Relaxed structures: Pb3SO6

In Pb3SO6, every S atom was replaced by Se or Te. Each began in the structure of Pb3SO6, and the atoms and the lattice relaxed within its symmetry.

Pb3SeO6 (P21/m), held on the lattice of Pb3SO6, relaxed in rev-vdW-DF2 (VASP) (doubtful):
{"group": "P2_1/m", "cell": {"a": 7.174, "b": 5.812, "c": 8.139, "beta": 103.03}, "sites": [["O", "2e", 0.1236, 0.25, 0.9518], ["O", "2e", 0.1605, 0.25, 0.2908], ["O", "4f", 0.1801, 0.0008, 0.6216], ["O", "4f", 0.4268, 0.0187, 0.1568], ["Pb", "2e", 0.0823, 0.75, 0.3783], ["Pb", "2e", 0.2241, 0.75, 0.8458], ["Pb", "2e", 0.4008, 0.25, 0.5874], ["Se", "2e", 0.2833, 0.25, 0.1353]]}
